Relaxed structures: LaS

In LaS, every S atom was replaced by Se or Te. Each began in the structure of LaS, and the atoms and the lattice relaxed within its symmetry.

LaSe (Fm-3m), relaxed in PBEsol (Quantum ESPRESSO):
{"group": "Fm-3m", "cell": {"a": 6.02}, "sites": [["La", "4a", 0, 0, 0], ["Se", "4b", 0, 0, 0.5]]}

LaSe (Fm-3m), held on the lattice of LaS, relaxed in PBEsol (Quantum ESPRESSO):
{"group": "Fm-3m", "cell": {"a": 5.806}, "sites": [["La", "4a", 0, 0, 0], ["Se", "4b", 0, 0, 0.5]]}

LaSe (Fm-3m), held on the lattice of LaS, relaxed in r2SCAN (GPAW):
{"group": "Fm-3m", "cell": {"a": 5.89}, "sites": [["La", "4a", 0, 0, 0], ["Se", "4b", 0, 0, 0.5]]}
